Relaxed structures: LuCuSi

In LuCuSi, every Si atom was replaced by Ga, Ge or Sn. Each began in the structure of LuCuSi, and the atoms and the lattice relaxed within its symmetry.

LuCuSi (P63/mmc), relaxed in BEEF-vdW (VASP):
{"group": "P6_3/mmc", "cell": {"a": 4.129, "c": 7.204}, "sites": [["Cu", "2c", "1/3", "2/3", 0.25], ["Lu", "2a", 0, 0, 0], ["Si", "2d", "1/3", "2/3", 0.75]]}

LuCuSi (P63/mmc), relaxed in r2SCAN+SOC (our DFT code):
{"group": "P6_3/mmc", "cell": {"a": 4.063, "c": 7.264}, "sites": [["Cu", "2c", "1/3", "2/3", 0.25], ["Lu", "2a", 0, 0, 0], ["Si", "2d", "1/3", "2/3", 0.75]]}

LuCuSi (P63/mmc), relaxed in HSE12s+SOC (our DFT code):
{"group": "P6_3/mmc", "cell": {"a": 4.13, "c": 7.236}, "sites": [["Cu", "2c", "1/3", "2/3", 0.25], ["Lu", "2a", 0, 0, 0], ["Si", "2d", "1/3", "2/3", 0.75]]}

LuCuGa (P63/mmc), unstable to distortion according to a learned potential, relaxed in PBEsol (our DFT code):
{"group": "P6_3/mmc", "cell": {"a": 4.258, "c": 6.672}, "sites": [["Cu", "2c", "1/3", "2/3", 0.25], ["Ga", "2d", "1/3", "2/3", 0.75], ["Lu", "2a", 0, 0, 0]]}

LuCuGa (P63/mmc), unstable to distortion according to a learned potential, relaxed in BEEF-vdW (VASP):
{"group": "P6_3/mmc", "cell": {"a": 4.357, "c": 6.805}, "sites": [["Cu", "2c", "1/3", "2/3", 0.25], ["Ga", "2d", "1/3", "2/3", 0.75], ["Lu", "2a", 0, 0, 0]]}

LuCuGa (P63/mmc), unstable to distortion according to a learned potential, relaxed in r2SCAN+SOC (our DFT code):
{"group": "P6_3/mmc", "cell": {"a": 4.27, "c": 6.774}, "sites": [["Cu", "2c", "1/3", "2/3", 0.25], ["Ga", "2d", "1/3", "2/3", 0.75], ["Lu", "2a", 0, 0, 0]]}

LuCuGa (P63/mmc), unstable to distortion according to a learned potential, relaxed in HSE06 (our DFT code):
{"group": "P6_3/mmc", "cell": {"a": 4.337, "c": 6.801}, "sites": [["Cu", "2c", "1/3", "2/3", 0.25], ["Ga", "2d", "1/3", "2/3", 0.75], ["Lu", "2a", 0, 0, 0]]}

LuCuGa (P63/mmc), unstable to distortion according to a learned potential, relaxed in HSE12s+SOC (our DFT code):
{"group": "P6_3/mmc", "cell": {"a": 4.352, "c": 6.825}, "sites": [["Cu", "2c", "1/3", "2/3", 0.25], ["Ga", "2d", "1/3", "2/3", 0.75], ["Lu", "2a", 0, 0, 0]]}

LuCuGe (P63/mmc), unstable to distortion according to a learned potential, relaxed in r2SCAN (our DFT code):
{"group": "P6_3/mmc", "cell": {"a": 4.146, "c": 7.232}, "sites": [["Cu", "2c", "1/3", "2/3", 0.25], ["Ge", "2d", "1/3", "2/3", 0.75], ["Lu", "2a", 0, 0, 0]]}

LuCuGe (P63/mmc), unstable to distortion according to a learned potential, relaxed in PBEsol (our DFT code):
{"group": "P6_3/mmc", "cell": {"a": 4.139, "c": 7.059}, "sites": [["Cu", "2c", "1/3", "2/3", 0.25], ["Ge", "2d", "1/3", "2/3", 0.75], ["Lu", "2a", 0, 0, 0]]}

LuCuGe (P63/mmc), unstable to distortion according to a learned potential, relaxed in BEEF-vdW (VASP):
{"group": "P6_3/mmc", "cell": {"a": 4.227, "c": 7.176}, "sites": [["Cu", "2c", "1/3", "2/3", 0.25], ["Ge", "2d", "1/3", "2/3", 0.75], ["Lu", "2a", 0, 0, 0]]}

LuCuGe (P63/mmc), unstable to distortion according to a learned potential, relaxed in r2SCAN+SOC (our DFT code):
{"group": "P6_3/mmc", "cell": {"a": 4.145, "c": 7.215}, "sites": [["Cu", "2c", "1/3", "2/3", 0.25], ["Ge", "2d", "1/3", "2/3", 0.75], ["Lu", "2a", 0, 0, 0]]}

LuCuGe (P63/mmc), unstable to distortion according to a learned potential, relaxed in HSE06 (our DFT code):
{"group": "P6_3/mmc", "cell": {"a": 4.192, "c": 7.236}, "sites": [["Cu", "2c", "1/3", "2/3", 0.25], ["Ge", "2d", "1/3", "2/3", 0.75], ["Lu", "2a", 0, 0, 0]]}

LuCuGe (P63/mmc), unstable to distortion according to a learned potential, relaxed in HSE12s+SOC (our DFT code):
{"group": "P6_3/mmc", "cell": {"a": 4.202, "c": 7.236}, "sites": [["Cu", "2c", "1/3", "2/3", 0.25], ["Ge", "2d", "1/3", "2/3", 0.75], ["Lu", "2a", 0, 0, 0]]}

LuCuSn (P63/mmc), unstable to distortion according to a learned potential, relaxed in r2SCAN (our DFT code):
{"group": "P6_3/mmc", "cell": {"a": 4.446, "c": 7.192}, "sites": [["Cu", "2c", "1/3", "2/3", 0.25], ["Lu", "2a", 0, 0, 0], ["Sn", "2d", "1/3", "2/3", 0.75]]}

LuCuSn (P63/mmc), unstable to distortion according to a learned potential, relaxed in PBEsol (our DFT code):
{"group": "P6_3/mmc", "cell": {"a": 4.436, "c": 6.995}, "sites": [["Cu", "2c", "1/3", "2/3", 0.25], ["Lu", "2a", 0, 0, 0], ["Sn", "2d", "1/3", "2/3", 0.75]]}

LuCuSn (P63/mmc), unstable to distortion according to a learned potential, relaxed in BEEF-vdW (VASP):
{"group": "P6_3/mmc", "cell": {"a": 4.541, "c": 7.119}, "sites": [["Cu", "2c", "1/3", "2/3", 0.25], ["Lu", "2a", 0, 0, 0], ["Sn", "2d", "1/3", "2/3", 0.75]]}

LuCuSn (P63/mmc), unstable to distortion according to a learned potential, relaxed in r2SCAN+SOC (our DFT code):
{"group": "P6_3/mmc", "cell": {"a": 4.443, "c": 7.185}, "sites": [["Cu", "2c", "1/3", "2/3", 0.25], ["Lu", "2a", 0, 0, 0], ["Sn", "2d", "1/3", "2/3", 0.75]]}

LuCuSn (P63/mmc), unstable to distortion according to a learned potential, relaxed in HSE06 (our DFT code):
{"group": "P6_3/mmc", "cell": {"a": 4.482, "c": 7.235}, "sites": [["Cu", "2c", "1/3", "2/3", 0.25], ["Lu", "2a", 0, 0, 0], ["Sn", "2d", "1/3", "2/3", 0.75]]}

LuCuSn (P63/mmc), unstable to distortion according to a learned potential, relaxed in HSE12s+SOC (our DFT code):
{"group": "P6_3/mmc", "cell": {"a": 4.49, "c": 7.259}, "sites": [["Cu", "2c", "1/3", "2/3", 0.25], ["Lu", "2a", 0, 0, 0], ["Sn", "2d", "1/3", "2/3", 0.75]]}

LuCuGe (P63/mmc), held on the lattice of LuCuSi, relaxed in r2SCAN (our DFT code):
{"group": "P6_3/mmc", "cell": {"a": 4.064, "c": 7.282}, "sites": [["Cu", "2c", "1/3", "2/3", 0.25], ["Ge", "2d", "1/3", "2/3", 0.75], ["Lu", "2a", 0, 0, 0]]}

LuCuGe (P63/mmc), held on the lattice of LuCuSi, relaxed in PBEsol (our DFT code):
{"group": "P6_3/mmc", "cell": {"a": 4.06, "c": 7.095}, "sites": [["Cu", "2c", "1/3", "2/3", 0.25], ["Ge", "2d", "1/3", "2/3", 0.75], ["Lu", "2a", 0, 0, 0]]}

LuCuGe (P63/mmc), held on the lattice of LuCuSi, relaxed in BEEF-vdW (VASP):
{"group": "P6_3/mmc", "cell": {"a": 4.129, "c": 7.204}, "sites": [["Cu", "2c", "1/3", "2/3", 0.25], ["Ge", "2d", "1/3", "2/3", 0.75], ["Lu", "2a", 0, 0, 0]]}

LuCuGe (P63/mmc), held on the lattice of LuCuSi, relaxed in r2SCAN+SOC (our DFT code):
{"group": "P6_3/mmc", "cell": {"a": 4.063, "c": 7.265}, "sites": [["Cu", "2c", "1/3", "2/3", 0.25], ["Ge", "2d", "1/3", "2/3", 0.75], ["Lu", "2a", 0, 0, 0]]}

LuCuGe (P63/mmc), held on the lattice of LuCuSi, relaxed in HSE06 (our DFT code):
{"group": "P6_3/mmc", "cell": {"a": 4.119, "c": 7.24}, "sites": [["Cu", "2c", "1/3", "2/3", 0.25], ["Ge", "2d", "1/3", "2/3", 0.75], ["Lu", "2a", 0, 0, 0]]}

LuCuGe (P63/mmc), held on the lattice of LuCuSi, relaxed in HSE12s+SOC (our DFT code):
{"group": "P6_3/mmc", "cell": {"a": 4.13, "c": 7.236}, "sites": [["Cu", "2c", "1/3", "2/3", 0.25], ["Ge", "2d", "1/3", "2/3", 0.75], ["Lu", "2a", 0, 0, 0]]}
